Crystal record: Al6PSb5 (Pmm2)

Al6PSb5 was built from In6PSb5 (Pmm2; itself made from InSb by substitution) by replacing In by Al.

We optimised the atoms and lattice with plane-wave r2SCAN in our DFT code, keeping the symmetry. We then ran the hybrid HSE06 (VASP) on the result.

Computing times, on virtual CPUs of a shared AMD EPYC server
Method | k-points | One run
r2SCAN (our DFT code) | 7×2×5 | 92 s on 1 CPU
HISS (our DFT code) | 4×1×3 | 70 s on 1 CPU
HSE06 (VASP) | 5×2×4 | not given
One run is the wall time to compute the 12-atom cell from scratch, at fixed geometry with those k-points, plus any analysis of its bands, orbitals and charges, which differs between methods. Semilocal runs correct the energies, forces and stresses of HSE06 (VASP) for a coarse k-mesh, and a single run's time leaves them out.

Spin-orbit coupling is left out of the properties listed below, though the crystal holds Sb. The formation energy's elemental references include orthorhombic P. For the thermal conductivity, force constants were fitted to randomly displaced supercells, with k-meshes of their own, for the phonons' Boltzmann equation with three-phonon, four-phonon and isotope scattering. The crystal is perfect, ordered and at its 0 K volume, and conduction and scattering by electrons are left out. With r2SCAN or PBEsol, half of about 90 measured crystals came within a fifth and nine in ten within a factor of 2, not counting the softest and most anharmonic, for which no value is given. A random alloy can conduct several times less than an ordered one, and tens of times less if its masses differ widely. A learned potential lacks long-range dipole forces, and is typically 10 to 25% from DFT. The HSE06 k-mesh is coarse, which can put its gap about 0.1 eV off.

The crystal is orthorhombic (Pmm2). Its primitive cell in extended XYZ format, in Å:
12
Lattice="4.2829 0 0 0 12.8853 0 0 0 6.04" pbc="T T T"
P 0 0 1.505
Al 0 10.964 0.062
Al 0 1.922 0.062
Al 2.141 4.245 3.066
Al 0 6.443 0.049
Al 2.141 8.64 3.066
Al 2.141 0 2.781
Sb 0 4.195 1.505
Sb 0 8.69 1.505
Sb 2.141 10.862 4.52
Sb 2.141 2.023 4.52
Sb 2.141 6.443 4.542

At 0 K, r2SCAN finds no imaginary vibration at the zone centre.

Property | Method and value
Band gap (eV) | r2SCAN gives 0.99, HSE06 gives 1.26
Formation energy (eV/atom) | r2SCAN gives −0.318
Volume per atom (Å³) | r2SCAN gives 27.78
Mean lattice thermal conductivity at 300 K (W/(m K)) | r2SCAN gives 28.7

In r2SCAN the gap is nearly direct; the valence edge is mainly Sb p. The machine-learned potential PET-OMat-S disagrees on the mean lattice thermal conductivity at 300 K, giving 19.3 W/(m K). PBEsol in our DFT code disagrees on the band gap, giving 0.58 eV.